Crystal record: MoPt3Zn2 (P4/mmm)

This crystal was built from VPt3Zn2 (P4/mmm) by replacing V by Mo.

Method
r2SCAN: meta-GGA DFT (our DFT code), gave the structure
HSE06: hybrid DFT (our DFT code), relaxed for itself
PBEsol: plane-wave DFT (our DFT code), relaxed for itself
PET-OMat-S: machine-learned potential, relaxed for itself

Computing times, on virtual CPUs of a shared AMD EPYC server
Method | k-points | One run
r2SCAN (our DFT code) | 14×14×4 | 58 s on 1 CPU
PBEsol (our DFT code) | 14×14×4 | 49 s on 1 CPU
r2SCAN+D3(BJ)-ATM (our DFT code) | 14×14×4 | 35 s on 1 CPU
r2SCAN-L (VASP) | 14×14×4 | not given
HSE06 (our DFT code) | 11×11×3 | 30 s on 4 CPUs
PET-OMat-S | n/a | under 1 s on 1 CPU
PBEsol+DMFT (w2dynamics) | 18×18×4 | not given
One run is the wall time to compute the 6-atom cell from scratch, at fixed geometry with those k-points, plus any analysis of its bands, orbitals and charges, which differs between methods. DMFT's k-points and times are for primitive cells, which can have fewer atoms, and one run covers its bands and all the iterations of its loop.

HSE06 tends to make a metal's bands too wide and its moments too large, so a GGA is often nearer to measurement. The density of states is a broadened average over interpolated bands, and can be 20% or more from the value at the Fermi level itself.

Structure
The crystal is tetragonal (P4/mmm). Its primitive cell in POSCAR format:
MoPt3Zn2
1.0
2.7817 0 0
0 2.7817 0
0 0 11.2533
Mo Zn Pt
1 2 3
Direct
0 0 0
0 0 0.3396
0 0 0.6604
0.5 0.5 0.5
0.5 0.5 0.1725
0.5 0.5 0.8275

Properties
Property | r2SCAN | HSE06 | PBEsol | PET-OMat-S
Formation energy (eV/atom) | −0.513 | −0.572 | −0.486 | −0.471
Volume per atom (Å³) | 14.51 | 14.52 | 14.31 | 14.90
Bulk modulus (GPa) | n/a | 216 | 226 | 192
Density of states at E_F (states/eV per atom) | 0.44 | 0.37 | 0.45 | n/a
Shear modulus (GPa) | n/a | 98 | 97 | 76
Debye temperature from elasticity (K) | n/a | 343 | 340 | 304
Highest phonon at Γ (cm⁻¹) | 227 | 233 | 234 | 217

It has no band gap in r2SCAN, and the states at the Fermi level are mainly Mo d and Pt d. It has none in HSE06 either. Dynamical mean-field theory (PBEsol+DMFT in w2dynamics; U = 3.2 eV and J = 0.53 eV on Mo d) describes the paramagnet at 600 K. Such results depend on U and J. The paramagnet is a Fermi liquid. It has a mass enhancement of 1.1 and no large unscreened d moment.

Stability
At 0 K, r2SCAN finds no imaginary vibration at the zone centre, though PET-OMat-S finds it unstable, with imaginary vibration in a supercell of 24 atoms (down to 56i cm⁻¹).